Relaxed structures from a DFT study of interstitial C in MgF2 (P42/mnm)

They can include metastable forms and reference structures, such as a clean host or a free molecule. Learned potentials proposed many of the starting structures, and made any amorphous part.

A periodic cell (CF128Mg64, charge -3, atomic moments summing to 0.5 μB), relaxed in r2SCAN:
193
Lattice="-9.2388 -9.2388 0 9.2388 -9.2388 0 0 -9.2388 12.1788" pbc="T T T"
Mg 4.519 -13.778 0.003
Mg -0.104 -13.612 0.044
F -3.285 -12.432 0.021
F 6.018 -12.445 0.011
F -5.985 -10.631 0.016
Mg -0.063 -9.356 0.015
Mg 4.566 -9.26 0.017
F -7.831 -7.872 0.007
F 6.016 -7.851 0.007
F -3.395 -7.573 0.036
F -1.386 -5.978 0.013
F 3.201 -6.023 0.009
Mg 0.016 -4.598 0.001
F -1.395 -1.412 0
Mg 0 -0.003 0
C -0.298 -11.453 0.339
Mg 1.736 -11.567 1.265
F -0.923 -17.596 1.514
Mg 2.332 -16.171 1.499
Mg -2.272 -16.118 1.536
F -3.75 -14.803 1.533
F 0.899 -14.779 1.54
F -5.561 -12.964 1.529
Mg -2.14 -11.656 1.514
Mg -6.899 -11.519 1.514
Mg 6.908 -11.548 1.534
F -8.336 -10.154 1.532
F 5.539 -10.139 1.514
F -5.514 -8.364 1.524
F 3.716 -8.302 1.535
Mg 2.257 -6.979 1.536
Mg -2.341 -6.876 1.525
F 0.918 -5.495 1.522
F -0.908 -3.691 1.531
F 3.671 -12.911 1.557
F -0.926 -8.26 1.568
F -3.702 -5.43 1.554
F -3.723 -10.258 1.663
F 1.292 -9.727 1.808
F -1.389 -13.468 1.861
Mg -0.012 -18.47 3.046
F -3.243 -17.093 3.045
F 3.225 -15.269 3.048
Mg -4.616 -13.853 3.034
Mg 4.563 -13.786 3.032
F -7.844 -12.444 3.037
Mg -4.617 -9.251 3.035
Mg 4.591 -9.262 3.038
Mg 0.009 -4.611 3.046
F 1.398 -17.088 3.05
Mg -0.023 -13.948 3.077
F 1.308 -12.465 3.07
F -3.314 -12.414 3.137
F 6.017 -12.427 3.084
F -6.043 -10.636 3.08
F -1.362 -10.64 3.125
F 7.845 -10.644 3.053
Mg -0.011 -9.175 3.065
F -3.241 -7.808 3.055
F -1.406 -5.983 3.067
F 3.222 -6.011 3.052
F -1.282 -15.507 3.174
F 3.319 -10.674 3.162
F 1.297 -7.649 3.154
Mg 2.285 -11.538 4.505
F 0.912 -19.395 4.567
F -0.941 -17.651 4.613
F 3.705 -17.578 4.574
Mg -2.339 -16.24 4.6
Mg 2.323 -16.175 4.554
F -3.701 -14.787 4.568
F 0.932 -14.785 4.612
F 5.516 -14.738 4.559
F -5.559 -12.98 4.584
F -0.951 -13.002 4.613
F 3.669 -12.97 4.606
F 8.33 -12.931 4.568
Mg -6.934 -11.56 4.566
Mg -2.314 -11.552 4.562
Mg 6.931 -11.531 4.598
F -3.705 -10.128 4.602
F 0.909 -10.106 4.603
F 5.574 -10.105 4.59
F -0.947 -8.302 4.606
F 3.708 -8.304 4.58
Mg -2.338 -6.904 4.56
Mg 2.323 -6.885 4.592
F 0.931 -5.464 4.599
Mg -0.016 -23.082 6.095
F 1.395 -21.686 6.088
F -1.381 -19.904 6.131
Mg 0.013 -18.501 6.099
Mg 4.616 -18.48 6.092
F -3.246 -17.087 6.126
F 1.409 -17.08 6.083
F 5.997 -17.064 6.082
F -5.999 -15.254 6.111
F -1.405 -15.293 6.112
F 3.235 -15.271 6.079
F 7.822 -15.25 6.086
Mg -4.6 -13.86 6.078
Mg -0.013 -13.872 6.093
Mg 4.618 -13.843 6.094
F -3.222 -12.452 6.105
F 1.367 -12.455 6.063
F 6.02 -12.453 6.101
F -6.011 -10.65 6.083
F -1.401 -10.637 6.09
F 3.197 -10.649 6.086
Mg 4.595 -9.259 6.079
Mg -0.008 -9.224 6.087
F 1.397 -7.818 6.106
F -0.893 -22.199 7.596
Mg 2.315 -20.799 7.61
F -3.718 -19.387 7.578
F 0.936 -19.378 7.588
F -5.528 -17.559 7.591
F -0.905 -17.566 7.591
F 3.717 -17.564 7.605
Mg -6.918 -16.166 7.625
Mg -2.314 -16.192 7.64
Mg 6.904 -16.184 7.604
Mg 2.334 -16.141 7.601
F -8.32 -14.788 7.576
F -3.698 -14.783 7.594
F 5.497 -14.801 7.594
F 0.919 -14.748 7.607
F -5.514 -12.962 7.585
F 3.668 -12.97 7.606
F -0.901 -12.943 7.611
Mg 2.266 -11.571 7.58
Mg -2.289 -11.532 7.605
F 0.866 -10.163 7.595
F -3.686 -10.129 7.608
F -0.928 -8.343 7.608
Mg -2.307 -20.795 7.69
F 3.099 -10.595 9.046
Mg 0.012 -23.164 9.122
F -3.227 -21.763 9.053
F 1.416 -21.736 9.086
F 3.279 -19.904 9.066
Mg -4.659 -18.511 9.111
Mg 4.615 -18.481 9.143
Mg 0.021 -18.434 9.122
F -7.81 -17.118 9.115
F 6.011 -17.093 9.138
F 1.407 -17.01 9.068
F -6.001 -15.258 9.131
F 3.23 -15.253 9.137
F 7.839 -15.334 9.077
F -1.423 -15.229 9.123
Mg -4.579 -13.863 9.114
Mg -0.003 -13.855 9.141
Mg 4.637 -13.845 9.144
F -3.167 -12.463 9.091
F 1.38 -12.453 9.139
F -1.398 -10.634 9.143
Mg 0.006 -9.243 9.136
F -1.376 -19.841 9.159
F -3.217 -17.105 9.155
F -3.986 -19.678 10.439
F 1.112 -19.254 10.446
F -1.043 -22.345 10.458
F 3.878 -22.072 10.537
F 0.857 -24.135 10.586
Mg 2.309 -20.803 10.624
F -5.498 -17.591 10.65
F 3.707 -17.564 10.647
F 8.323 -17.591 10.649
F -0.789 -17.416 10.584
F -3.684 -14.719 10.642
F 0.915 -14.742 10.65
F 3.668 -12.977 10.648
Mg 2.365 -11.508 10.65
F 5.524 -19.389 10.66
Mg -6.913 -16.188 10.673
Mg -2.313 -16.17 10.694
Mg 2.284 -16.182 10.661
Mg 6.945 -16.155 10.666
F 5.507 -14.799 10.659
F -0.912 -12.936 10.659
Mg -2.33 -11.557 10.661
F 0.911 -10.154 10.66
Mg -2.037 -20.652 10.928
F 1.855 -22.179 11.919
F -2.318 -18.926 11.873
Mg -4.32 -18.613 12.13
F -1.382 -24.518 12.159
Mg -4.617 -23.089 12.177
F 3.161 -19.882 12.154
F 1.361 -17.051 12.162
F -5.986 -15.289 12.165
F 1.402 -12.425 12.171

A periodic cell (CF52Mg26, charge +3, atomic moments summing to 0.7 μB), relaxed in r2SCAN:
79
Lattice="9.2388 0 -3.0447 0 4.6194 -9.1341 4.6194 9.2388 0" pbc="T T T"
F 10.187 8.199 -10.653
F 10.128 12.967 -10.701
F 8.369 5.578 -10.606
Mg 6.999 6.937 -10.595
F 8.462 10.066 -10.598
Mg 11.552 11.549 -10.63
F 7.877 12.463 -9.15
F 12.475 12.52 -9.172
C 0.658 4.588 -9.089
Mg 4.695 4.627 -9.116
F 1.375 5.719 -9.069
F 6.073 6.01 -9.108
F 3.18 7.818 -9.116
F 7.867 7.87 -9.07
Mg 9.368 9.145 -9.103
Mg 4.687 9.2 -9.12
F 6.1 10.625 -9.129
F 10.707 10.606 -9.114
Mg 9.139 4.774 -9.048
F 5.561 13.079 -8.01
F 3.757 10.183 -7.653
F 13.005 10.258 -7.662
F 5.502 3.667 -7.576
F 3.726 5.564 -7.642
Mg 6.929 6.961 -7.569
F 5.519 8.319 -7.59
F 8.508 10.138 -7.598
Mg 7.135 11.425 -7.639
Mg 11.565 11.581 -7.638
F 8.361 5.638 -7.526
Mg 2.473 7.029 -7.472
F 10.222 8.301 -7.516
F 3.178 3.304 -6.169
F 7.821 3.333 -6.181
F 6.071 10.695 -6.164
Mg 4.601 4.687 -6.096
Mg 9.252 4.652 -6.088
F 1.482 5.995 -6.089
F 6.021 6.038 -6.067
F 10.7 5.987 -6.096
Mg 9.222 9.205 -6.064
Mg 4.664 9.306 -6.114
F 3.26 7.923 -5.971
F 7.823 7.871 -6.027
F 10.832 10.476 -5.853
F 12.463 8.051 -5.762
F 8.489 1.193 -4.706
Mg 2.328 2.39 -4.635
Mg 7.009 2.651 -4.605
F 0.886 3.741 -4.602
F 10.173 3.687 -4.569
F 5.509 3.779 -4.594
F 8.369 10.194 -4.574
F 8.357 5.523 -4.509
F 3.78 5.637 -4.519
Mg 11.505 6.588 -4.496
Mg 2.346 6.93 -4.528
Mg 6.913 6.927 -4.546
F 10.121 8.25 -4.48
F 5.529 8.373 -4.534
Mg 11.753 9.232 -4.25
F 6.169 1.284 -3.168
F 3.273 3.309 -3.16
Mg 4.692 9.439 -3.171
F 12.33 7.801 -3.138
F 1.546 1.425 -3.039
F 7.821 3.271 -2.994
Mg 9.281 4.55 -3.002
Mg 4.689 4.654 -3.047
F 6.042 6.064 -2.955
F 7.739 7.885 -2.967
Mg 9.076 9.278 -2.981
F 10.649 5.909 -2.95
Mg 2.47 2.486 -1.643
F 3.71 0.984 -1.46
F 5.531 3.638 -1.54
F 3.764 5.443 -1.5
Mg 7.127 6.758 -1.49
F 5.576 8.524 -1.095

A periodic cell (CF52Mg26, charge +4), relaxed in HSE06:
79
Lattice="9.2388 0 -3.0447 0 4.6194 -9.1341 4.6194 9.2388 0" pbc="T T T"
F 10.114 12.919 -11.088
F 8.372 5.447 -10.663
F 10.141 8.43 -10.739
F 8.285 10.185 -10.698
Mg 7.054 6.824 -10.631
Mg 12.109 11.51 -10.429
F 10.71 10.747 -9.297
F 6.026 5.91 -9.2
F 3.183 7.785 -9.165
F 7.813 7.869 -9.179
Mg 9.28 9.286 -9.175
F 7.747 12.507 -9.234
Mg 4.439 4.746 -9.05
Mg 9.288 4.68 -9.096
F 1.369 5.993 -9.092
F 10.608 6.076 -9.142
Mg 4.707 8.983 -9.135
F 6.002 10.472 -9.092
Mg 4.652 13.826 -9.14
F 7.837 3.364 -8.979
F 5.376 3.648 -7.658
Mg 6.966 6.862 -7.657
F 3.78 9.95 -7.68
F 12.975 10.198 -7.681
F 8.337 10.257 -7.734
F 8.415 5.621 -7.581
Mg 2.271 6.988 -7.59
Mg 11.471 6.976 -7.641
F 5.538 8.153 -7.586
F 10.081 8.391 -7.592
Mg 6.885 11.545 -7.634
Mg 11.479 11.564 -7.587
F 5.384 12.8 -7.608
F 3.617 5.562 -7.549
F 6.006 5.855 -6.169
Mg 9.053 9.381 -6.202
F 3.095 3.216 -6.09
F 7.789 3.264 -6.074
Mg 4.512 4.554 -6.112
Mg 9.222 4.685 -6.071
F 3.177 7.861 -6.069
Mg 4.651 9.119 -6.085
F 6.004 10.55 -6.147
F 10.632 10.561 -6.056
F 7.834 7.846 -6.035
F 10.687 6.126 -5.943
Mg 6.781 6.809 -4.738
Mg 11.981 6.888 -4.737
Mg 7.032 2.232 -4.626
Mg 2.096 2.306 -4.644
F 3.725 5.559 -4.559
F 13.004 10.09 -4.578
F 8.315 10.266 -4.573
F 0.899 3.784 -4.516
F 10.111 3.82 -4.508
F 8.282 5.573 -4.53
F 5.598 8.312 -4.531
F 5.352 3.44 -4.435
F 10.114 8.296 -4.13
F 3.239 7.921 -3.151
F 6.229 1.245 -3.073
Mg 4.51 1.891 -3.059
F 7.755 3.156 -3.061
Mg 4.638 4.712 -3.098
F 6.092 6.033 -3.07
Mg 4.632 9.29 -3.103
F 1.383 1.424 -3.034
F 3.148 3.228 -3.042
Mg 9.03 4.497 -3.042
F 10.149 6.481 -3.044
C 9.664 7.729 -3.037
F 12.421 7.688 -3.041
F 8.362 7.763 -3.042
F 5.402 3.401 -1.72
F 3.702 1.013 -1.552
F 5.47 8.226 -1.563
Mg 2.119 2.332 -1.459
F 3.86 5.424 -1.486
Mg 6.772 6.798 -1.401

A periodic cell (CF52Mg26, charge +3, net moment 1 μB), relaxed in HSE06:
79
Lattice="9.2388 0 -3.0447 0 4.6194 -9.1341 4.6194 9.2388 0" pbc="T T T"
F 10.376 13.128 -10.839
F 8.168 5.496 -10.666
F 10.253 8.258 -10.685
Mg 6.959 7.119 -10.571
F 8.409 9.968 -10.616
Mg 11.57 11.387 -10.63
F 10.635 6.036 -9.193
F 7.999 12.386 -9.191
F 12.513 12.469 -9.231
C 0.773 4.61 -9.146
Mg 4.718 4.671 -9.149
F 1.309 5.808 -9.15
F 6.023 6.123 -9.133
F 3.226 7.763 -9.147
F 7.96 7.794 -9.067
Mg 9.394 9.126 -9.103
Mg 4.649 9.243 -9.124
F 6.058 10.703 -9.127
F 10.62 10.668 -9.127
Mg 9.116 4.769 -9.05
F 1.103 3.961 -8.056
F 3.678 5.516 -7.669
F 12.94 10.214 -7.687
F 5.591 3.788 -7.637
F 5.598 8.387 -7.614
F 3.686 10.023 -7.603
F 8.443 10.023 -7.617
Mg 7.175 11.392 -7.645
Mg 11.558 11.605 -7.647
F 8.275 5.558 -7.535
Mg 2.506 7.044 -7.48
Mg 6.954 6.989 -7.544
F 10.286 8.321 -7.543
F 3.228 3.248 -6.186
F 6.012 10.747 -6.2
F 7.904 3.219 -6.137
Mg 9.236 4.644 -6.073
Mg 4.625 4.669 -6.119
F 10.614 6.043 -6.078
F 5.974 6.12 -6.067
Mg 9.34 9.23 -6.06
Mg 4.706 9.267 -6.08
F 10.647 10.713 -6.089
F 3.332 7.843 -5.971
F 7.936 7.83 -5.991
Mg 2.276 2.368 -4.652
Mg 6.923 2.499 -4.642
F 10.192 3.695 -4.576
F 0.901 3.781 -4.619
F 5.575 3.837 -4.594
F 3.701 5.523 -4.579
Mg 11.558 6.771 -4.572
F 8.294 10.15 -4.62
F 12.774 10.113 -4.561
F 8.302 5.489 -4.516
Mg 2.362 6.902 -4.519
Mg 6.911 6.942 -4.535
F 5.581 8.442 -4.489
F 10.382 8.491 -4.369
F 3.303 3.216 -3.18
Mg 9.284 4.556 -3.052
Mg 4.646 4.677 -3.074
Mg 9.021 9.317 -3.052
Mg 4.49 9.379 -3.123
F 1.392 1.434 -3.002
F 5.968 1.512 -3.042
F 7.881 3.174 -3.049
F 10.598 6.008 -3.032
F 5.984 6.123 -2.958
F 12.56 7.598 -3.037
F 7.849 7.809 -2.964
Mg 11.844 9.31 -3.038
F 3.312 7.806 -2.939
Mg 2.446 2.474 -1.662
F 3.649 0.91 -1.481
F 5.571 3.804 -1.529
F 3.665 5.401 -1.521
Mg 7.13 6.717 -1.508
F 5.707 8.579 -1.107

A periodic cell (CF52Mg26, charge +2), relaxed in HSE06:
79
Lattice="9.2388 0 -3.0447 0 4.6194 -9.1341 4.6194 9.2388 0" pbc="T T T"
F 10.193 8.232 -10.67
F 10.26 13.02 -10.709
F 8.36 9.985 -10.642
Mg 11.501 11.443 -10.646
Mg 6.893 7.109 -10.537
F 8.167 5.605 -10.439
F 1.556 5.788 -9.168
F 10.658 6.012 -9.156
F 8.046 12.349 -9.166
F 12.527 12.454 -9.22
C 0.733 4.643 -9.148
Mg 4.705 4.65 -9.149
F 5.971 6.14 -9.094
F 3.211 7.791 -9.144
Mg 9.335 9.157 -9.106
Mg 4.614 9.263 -9.123
F 10.623 10.64 -9.126
F 6.045 10.686 -9.13
Mg 9.168 4.726 -9.021
F 7.869 7.867 -9.05
F 1.239 3.961 -8.045
F 12.944 10.203 -7.681
Mg 11.553 11.593 -7.657
F 5.595 3.787 -7.625
F 3.717 5.525 -7.639
F 10.235 8.321 -7.564
F 5.553 8.384 -7.612
F 3.674 10.094 -7.616
F 8.395 10.055 -7.608
Mg 7.122 11.448 -7.648
F 8.301 5.57 -7.533
Mg 2.452 6.993 -7.514
Mg 6.928 6.978 -7.54
F 7.845 3.27 -6.152
F 6.016 10.741 -6.175
F 3.235 3.24 -6.148
Mg 9.239 4.629 -6.064
Mg 4.629 4.659 -6.109
F 10.631 6.011 -6.1
Mg 9.295 9.233 -6.066
Mg 4.668 9.283 -6.102
F 10.579 10.739 -6.128
F 5.991 6.085 -6.049
F 7.885 7.844 -6.017
F 3.288 7.859 -6.019
F 12.775 10.217 -4.79
Mg 6.87 2.477 -4.68
Mg 2.312 2.338 -4.617
F 10.162 3.644 -4.569
F 0.907 3.741 -4.587
F 3.705 5.548 -4.586
Mg 11.489 6.825 -4.574
F 8.345 10.165 -4.563
F 5.532 3.812 -4.546
F 8.294 5.47 -4.518
Mg 2.351 6.931 -4.534
Mg 6.93 6.942 -4.537
F 5.573 8.412 -4.54
F 10.239 8.379 -4.52
F 3.262 3.252 -3.131
Mg 4.599 4.714 -3.054
Mg 9.19 9.23 -3.054
Mg 4.554 9.333 -3.145
Mg 7.852 0.286 -3.042
F 6.169 1.325 -3.049
F 1.419 1.403 -3.033
F 7.862 3.112 -3.047
Mg 9.256 4.529 -3.048
F 10.573 5.96 -3.039
F 5.979 6.135 -2.962
F 12.387 7.668 -3.047
F 3.312 7.804 -2.965
F 7.855 7.817 -2.988
Mg 2.43 2.394 -1.634
F 3.755 0.934 -1.542
F 5.514 3.789 -1.546
F 3.657 5.477 -1.504
Mg 7.102 6.792 -1.494
F 5.834 8.567 -1.124

A periodic cell (CF52Mg26, charge +1, net moment 1 μB), relaxed in HSE06:
79
Lattice="9.2388 0 -3.0447 0 4.6194 -9.1341 4.6194 9.2388 0" pbc="T T T"
F 8.276 5.416 -10.702
Mg 6.905 6.907 -10.657
F 10.21 8.366 -10.626
F 8.285 10.067 -10.642
Mg 11.457 11.472 -10.615
F 10.152 12.962 -10.649
F 12.515 12.435 -9.186
Mg 4.622 4.63 -9.115
Mg 9.206 4.7 -9.097
F 6.026 6.02 -9.128
F 10.676 6.056 -9.136
F 3.214 7.816 -9.139
F 7.863 7.776 -9.15
Mg 9.237 9.198 -9.115
Mg 4.629 9.254 -9.132
F 10.622 10.622 -9.078
F 5.99 10.691 -9.09
F 8.036 12.243 -9.146
C 1.918 4.889 -8.964
F 1.242 6.132 -8.779
F 1.13 3.972 -7.81
F 5.555 3.736 -7.603
F 8.318 5.529 -7.592
Mg 6.927 6.936 -7.595
F 5.531 8.347 -7.609
F 10.154 8.286 -7.603
F 8.337 10.044 -7.579
F 3.66 10.087 -7.603
F 13.005 10.205 -7.608
Mg 7.072 11.466 -7.629
Mg 11.566 11.563 -7.612
F 3.833 5.68 -7.526
Mg 2.483 7.133 -7.445
F 6.009 10.734 -6.156
F 3.24 3.249 -6.14
F 7.837 3.221 -6.089
Mg 4.671 4.643 -6.067
Mg 9.222 4.593 -6.081
F 6.06 6.033 -6.058
F 10.63 5.958 -6.093
F 7.866 7.825 -6.079
Mg 9.283 9.199 -6.07
Mg 4.672 9.299 -6.078
F 10.649 10.631 -6.096
F 12.4 7.848 -6.046
F 3.281 7.92 -5.929
Mg 2.321 2.322 -4.61
Mg 6.911 2.325 -4.584
F 0.908 3.721 -4.602
F 5.547 3.716 -4.561
F 8.343 5.505 -4.553
F 3.738 5.556 -4.563
Mg 11.477 6.831 -4.57
Mg 6.968 6.94 -4.557
F 5.594 8.381 -4.578
F 8.331 10.148 -4.582
F 12.96 10.179 -4.62
F 10.159 3.658 -4.548
Mg 2.316 6.913 -4.51
F 10.142 8.291 -4.538
F 3.254 3.278 -3.15
Mg 13.5 9.087 -3.184
F 6.046 1.366 -3.071
Mg 4.66 4.655 -3.058
F 6.058 6.005 -3.057
Mg 4.625 9.227 -3.093
F 1.449 1.412 -3.012
F 7.857 3.158 -3.035
Mg 9.206 4.581 -3.026
F 10.577 5.964 -3.028
F 12.359 7.669 -3.018
F 7.827 7.855 -3
Mg 9.236 9.234 -3.044
Mg 2.439 2.451 -1.646
F 5.331 8.156 -1.593
F 3.756 0.993 -1.538
F 5.523 3.708 -1.52
F 3.687 5.481 -1.526
Mg 6.924 6.896 -1.524

A periodic cell (CF52Mg26, net moment 2 μB), relaxed in HSE06:
79
Lattice="9.2388 0 -3.0447 0 4.6194 -9.1341 4.6194 9.2388 0" pbc="T T T"
Mg 13.717 13.6 -12.173
Mg 6.918 6.901 -10.65
F 8.219 5.364 -10.633
F 10.296 8.413 -10.582
F 8.369 10.125 -10.628
Mg 11.518 11.457 -10.61
F 10.174 12.911 -10.639
F 7.898 7.78 -9.155
Mg 4.66 4.602 -9.125
Mg 9.262 4.591 -9.139
C 1.354 6.009 -9.132
F 6.027 6.021 -9.114
F 10.672 6.027 -9.134
F 3.31 7.849 -9.115
Mg 9.267 9.214 -9.109
Mg 4.664 9.254 -9.117
F 6.052 10.631 -9.133
F 10.638 10.63 -9.067
F 12.493 12.389 -9.116
F 7.867 12.454 -9.127
F 5.584 3.705 -7.603
F 3.783 5.531 -7.592
F 8.336 5.479 -7.617
Mg 6.964 6.906 -7.609
F 5.587 8.333 -7.596
F 10.19 8.314 -7.598
F 3.724 10.095 -7.574
F 8.334 10.105 -7.603
F 12.992 10.124 -7.585
Mg 6.968 11.53 -7.613
Mg 11.592 11.529 -7.582
F 5.5 12.853 -7.601
Mg 2.488 7.005 -7.513
F 3.25 3.206 -6.112
Mg 4.658 4.602 -6.088
Mg 9.269 4.593 -6.103
F 6.053 6.015 -6.078
F 10.632 6.011 -6.125
F 7.887 7.804 -6.093
Mg 4.692 9.239 -6.056
Mg 9.272 9.214 -6.084
F 6.066 10.624 -6.089
F 10.64 10.634 -6.09
F 7.909 3.155 -6.043
F 3.327 7.829 -5.996
Mg 2.347 2.289 -4.588
Mg 6.926 2.275 -4.555
F 0.949 3.694 -4.581
F 5.544 3.685 -4.606
F 10.312 3.806 -4.629
F 3.749 5.511 -4.567
F 8.37 5.498 -4.577
Mg 11.521 6.835 -4.582
Mg 6.981 6.907 -4.565
F 10.177 8.291 -4.569
F 12.834 9.968 -4.582
F 8.355 10.11 -4.563
Mg 2.344 6.904 -4.545
F 5.607 8.333 -4.541
F 9.475 2.152 -3.063
F 3.322 3.212 -3.135
Mg 4.702 4.614 -3.058
F 1.443 1.414 -3.033
F 6.036 1.368 -3.042
F 7.608 3.396 -3.031
Mg 9.25 4.56 -3.038
F 6.073 6.003 -3.045
F 10.605 5.978 -3.03
F 12.408 7.653 -3.03
F 3.258 7.77 -3.028
F 7.883 7.81 -3.032
Mg 4.656 9.208 -3.027
Mg 9.282 9.194 -3.046
Mg 2.505 2.393 -1.607
F 3.793 0.907 -1.538
F 5.515 3.68 -1.49
F 3.725 5.479 -1.537
Mg 6.979 6.904 -1.52
F 5.513 8.234 -1.52

A periodic cell (CF52Mg26, charge -1, net moment 1 μB), relaxed in HSE06:
79
Lattice="9.2388 0 -3.0447 0 4.6194 -9.1341 4.6194 9.2388 0" pbc="T T T"
Mg 6.943 6.911 -10.662
F 8.169 5.359 -10.588
F 8.392 10.124 -10.642
Mg 11.537 11.472 -10.621
F 10.169 12.903 -10.637
F 10.331 8.462 -10.537
Mg 9.264 4.594 -9.16
F 7.903 7.8 -9.151
Mg 4.651 4.607 -9.125
C 1.257 5.984 -9.139
F 6.022 6.031 -9.107
F 10.67 6.009 -9.125
F 3.369 7.915 -9.101
Mg 9.277 9.236 -9.11
Mg 4.686 9.279 -9.111
F 6.101 10.604 -9.129
F 10.645 10.652 -9.064
F 7.864 12.444 -9.121
F 12.476 12.4 -9.093
Mg 4.556 13.64 -9.133
F 5.575 3.702 -7.601
F 3.784 5.519 -7.591
F 8.343 5.491 -7.619
Mg 6.968 6.91 -7.614
Mg 2.42 6.968 -7.627
F 5.618 8.348 -7.584
F 10.192 8.324 -7.602
F 3.766 10.139 -7.562
F 8.35 10.114 -7.592
F 12.989 10.114 -7.592
Mg 6.963 11.521 -7.593
Mg 11.597 11.532 -7.574
F 5.457 12.748 -7.544
F 3.235 3.206 -6.096
Mg 4.644 4.605 -6.09
Mg 9.286 4.612 -6.113
F 6.066 6 -6.082
F 10.64 6.037 -6.144
F 3.322 7.801 -6.06
F 7.893 7.803 -6.09
Mg 4.685 9.218 -6.055
Mg 9.286 9.213 -6.079
F 6.096 10.582 -6.053
F 10.64 10.642 -6.092
F 7.907 3.178 -6.046
F 10.352 3.854 -4.682
F 5.5 3.647 -4.631
F 0.948 3.691 -4.583
F 3.754 5.5 -4.556
F 8.395 5.501 -4.579
Mg 11.543 6.845 -4.587
Mg 2.354 6.908 -4.585
Mg 6.992 6.889 -4.562
F 10.173 8.286 -4.563
F 12.792 9.963 -4.629
F 8.373 10.112 -4.562
Mg 2.351 2.287 -4.549
Mg 6.957 2.284 -4.541
F 5.592 8.298 -4.545
F 9.346 2.332 -3.061
F 3.316 3.182 -3.074
F 6.09 5.968 -3.065
F 3.24 7.779 -3.066
F 1.44 1.386 -3.049
F 6.041 1.371 -3.041
F 7.463 3.507 -3.039
Mg 9.284 4.454 -3.046
Mg 4.711 4.574 -3.046
F 10.631 5.959 -3.035
F 12.417 7.694 -3.036
F 7.882 7.814 -3.038
Mg 4.66 9.201 -3.01
Mg 9.287 9.201 -3.038
F 5.479 8.125 -1.579
F 3.799 0.894 -1.534
Mg 2.443 2.356 -1.494
F 5.517 3.676 -1.461
F 3.764 5.514 -1.545
Mg 6.988 6.884 -1.531

A periodic cell (CF52Mg26, charge -2), relaxed in HSE06:
79
Lattice="9.2388 0 -3.0447 0 4.6194 -9.1341 4.6194 9.2388 0" pbc="T T T"
Mg 7.001 6.94 -10.686
F 8.111 5.323 -10.555
F 8.402 10.142 -10.638
Mg 11.552 11.483 -10.617
F 10.173 12.902 -10.632
F 10.31 8.472 -10.517
Mg 9.29 4.605 -9.194
Mg 4.641 4.64 -9.129
C 1.323 5.915 -9.146
F 6.037 6.044 -9.111
F 7.913 7.816 -9.14
F 3.335 7.927 -9.081
Mg 4.663 9.254 -9.098
Mg 9.284 9.254 -9.107
F 6.12 10.56 -9.133
F 10.653 10.663 -9.058
F 7.864 12.446 -9.125
F 12.484 12.397 -9.073
Mg 4.56 13.707 -9.134
F 10.667 6.002 -9.014
F 5.582 3.705 -7.611
F 3.826 5.535 -7.574
F 8.344 5.495 -7.624
Mg 2.318 6.9 -7.634
Mg 6.971 6.909 -7.618
F 5.621 8.341 -7.568
F 10.21 8.346 -7.591
F 8.364 10.129 -7.586
F 12.982 10.098 -7.585
Mg 6.947 11.516 -7.611
Mg 11.606 11.534 -7.563
F 3.775 10.148 -7.549
F 5.406 12.667 -7.536
F 3.226 3.217 -6.123
Mg 4.651 4.608 -6.094
Mg 9.303 4.631 -6.129
F 6.091 5.991 -6.077
F 10.653 6.057 -6.133
F 3.31 7.796 -6.068
F 7.906 7.814 -6.093
Mg 9.31 9.226 -6.075
F 6.118 10.559 -6.061
F 10.653 10.662 -6.084
F 7.922 3.196 -6.049
Mg 4.677 9.207 -6.045
F 5.48 3.609 -4.665
F 10.343 3.869 -4.707
F 12.734 9.919 -4.667
Mg 2.373 2.304 -4.573
F 0.954 3.695 -4.598
F 8.409 5.517 -4.589
Mg 11.57 6.842 -4.574
Mg 2.387 6.92 -4.57
Mg 7.005 6.891 -4.561
F 10.182 8.282 -4.559
F 8.404 10.125 -4.572
Mg 7.041 2.315 -4.505
F 3.78 5.491 -4.542
F 5.588 8.278 -4.549
F 1.442 1.37 -3.171
F 9.119 2.393 -3.077
F 3.31 3.175 -3.073
Mg 9.285 4.388 -3.051
F 6.084 5.979 -3.078
F 3.255 7.775 -3.062
F 6.076 1.385 -3.047
F 7.31 3.663 -3.035
Mg 4.747 4.531 -3.037
F 10.644 5.952 -3.029
F 12.418 7.712 -3.03
F 7.886 7.828 -3.04
Mg 4.697 9.209 -2.974
Mg 9.311 9.215 -3.04
F 3.844 0.907 -1.56
F 5.439 8.044 -1.584
Mg 2.347 2.289 -1.502
F 3.783 5.508 -1.548
Mg 6.983 6.881 -1.533
F 5.498 3.642 -1.421
